Relaxed structures: Cu2HgSnTe4

In Cu2HgSnTe4, one Sn atom in 4 was replaced by Er or Lu. All runs used one cell of 32 atoms, in which the atoms and the lattice relaxed.

Cu2HgSnTe4 (I-42m), relaxed in GAM (VASP):
{"group": "I-42m", "cell": {"a": 6.496, "c": 12.72}, "sites": [["Cu", "4d", 0, 0.5, 0.25], ["Hg", "2a", 0, 0, 0], ["Sn", "2b", 0, 0, 0.5], ["Te", "8i", 0.2432, 0.2432, 0.64]]}

Lu substituting for Sn in Cu2HgSnTe4 (I-42m), 1 in 4, relaxed in r2SCAN (our DFT code):
{"group": "I-4m2", "cell": {"a": 8.814, "c": 25.056}, "sites": [["Cu", "16j", 0.2459, 0.2471, 0.3742], ["Hg", "4e", 0, 0, 0.2461], ["Hg", "4f", 0, 0.5, 0.0028], ["Lu", "2a", 0, 0, 0], ["Sn", "2b", 0, 0, 0.5], ["Sn", "2c", 0, 0.5, 0.25], ["Sn", "2d", 0, 0.5, 0.75], ["Te", "8i", 0, 0.2471, 0.3184], ["Te", "8i", 0, 0.2482, 0.5706], ["Te", "8i", 0, 0.2509, 0.0736], ["Te", "8i", 0, 0.2559, 0.8224]]}

Lu substituting for Sn in Cu2HgSnTe4 (I-42m), 1 in 4, relaxed in PBEsol (our DFT code):
{"group": "I-4m2", "cell": {"a": 8.73, "c": 24.85}, "sites": [["Cu", "16j", 0.2458, 0.2472, 0.3742], ["Hg", "4e", 0, 0, 0.246], ["Hg", "4f", 0, 0.5, 0.0022], ["Lu", "2a", 0, 0, 0], ["Sn", "2b", 0, 0, 0.5], ["Sn", "2c", 0, 0.5, 0.25], ["Sn", "2d", 0, 0.5, 0.75], ["Te", "8i", 0, 0.245, 0.319], ["Te", "8i", 0, 0.25, 0.5713], ["Te", "8i", 0, 0.2519, 0.074], ["Te", "8i", 0, 0.2542, 0.8232]]}

Lu substituting for Sn in Cu2HgSnTe4 (I-42m), 1 in 4, relaxed in GAM (VASP):
{"group": "I-4m2", "cell": {"a": 9.155, "c": 25.783}, "sites": [["Cu", "16j", 0.2462, 0.2483, 0.3746], ["Hg", "4e", 0, 0, 0.2471], ["Hg", "4f", 0, 0.5, 0.0036], ["Lu", "2a", 0, 0, 0], ["Sn", "2b", 0, 0, 0.5], ["Sn", "2c", 0, 0.5, 0.25], ["Sn", "2d", 0, 0.5, 0.75], ["Te", "8i", 0, 0.2443, 0.5695], ["Te", "8i", 0, 0.2475, 0.0722], ["Te", "8i", 0, 0.2517, 0.3176], ["Te", "8i", 0, 0.2589, 0.8209]]}

Lu substituting for Sn in Cu2HgSnTe4 (I-42m), 1 in 4, relaxed in HSE06 (our DFT code):
{"group": "I-4m2", "cell": {"a": 8.861, "c": 24.989}, "sites": [["Cu", "16j", 0.245, 0.2468, 0.3742], ["Hg", "4e", 0, 0, 0.2453], ["Hg", "4f", 0, 0.5, 0.0035], ["Lu", "2a", 0, 0, 0], ["Sn", "2b", 0, 0, 0.5], ["Sn", "2c", 0, 0.5, 0.25], ["Sn", "2d", 0, 0.5, 0.75], ["Te", "8i", 0, 0.2474, 0.3168], ["Te", "8i", 0, 0.2475, 0.5691], ["Te", "8i", 0, 0.2516, 0.0735], ["Te", "8i", 0, 0.2576, 0.8215]]}
